Relaxed structures: MgZn2SeTe2

Biaxial strain was applied to MgZn2SeTe2 in the (001) plane. Positive strain is tensile. Indices refer to the conventional cell of the ordered crystal (Imm2). On the tetragonal axes of the simpler crystal in which Mg and Zn aren't told apart, (001) is of the type {001}. The atoms and the rest of the lattice relaxed, so that the only stress is the imposed one.

MgZn2SeTe2 (Imm2), -0.8% biaxial strain in the (001) plane, relaxed in PBEsol (VASP):
{"group": "Imm2", "cell": {"a": 4.219, "b": 4.252, "c": 18.295}, "sites": [["Mg", "2b", 0, 0.5, 0.8431], ["Se", "2a", 0, 0, 0.9226], ["Te", "2a", 0, 0, 0.2464], ["Te", "2a", 0, 0, 0.5787], ["Zn", "2b", 0, 0.5, 0.1634], ["Zn", "2b", 0, 0.5, 0.4957]]}

MgZn2SeTe2 (Imm2), -1.6% biaxial strain in the (001) plane, relaxed in PBEsol (VASP):
{"group": "Imm2", "cell": {"a": 4.185, "b": 4.218, "c": 18.469}, "sites": [["Mg", "2b", 0, 0.5, 0.8429], ["Se", "2a", 0, 0, 0.9227], ["Te", "2a", 0, 0, 0.2464], ["Te", "2a", 0, 0, 0.5788], ["Zn", "2b", 0, 0.5, 0.1634], ["Zn", "2b", 0, 0.5, 0.4957]]}

MgZn2SeTe2 (Imm2), -2.4% biaxial strain in the (001) plane, relaxed in PBEsol (VASP):
{"group": "Imm2", "cell": {"a": 4.151, "b": 4.184, "c": 18.64}, "sites": [["Mg", "2b", 0, 0.5, 0.8428], ["Se", "2a", 0, 0, 0.9227], ["Te", "2a", 0, 0, 0.2463], ["Te", "2a", 0, 0, 0.5789], ["Zn", "2b", 0, 0.5, 0.1634], ["Zn", "2b", 0, 0.5, 0.4959]]}

MgZn2SeTe2 (Imm2), -2.4% biaxial strain in the (001) plane, other dimensions held, relaxed in PBEsol (VASP):
{"group": "Imm2", "cell": {"a": 4.151, "b": 4.184, "c": 18.119}, "sites": [["Mg", "2b", 0, 0.5, 0.8432], ["Se", "2a", 0, 0, 0.9225], ["Te", "2a", 0, 0, 0.2467], ["Te", "2a", 0, 0, 0.5787], ["Zn", "2b", 0, 0.5, 0.1635], ["Zn", "2b", 0, 0.5, 0.4954]]}
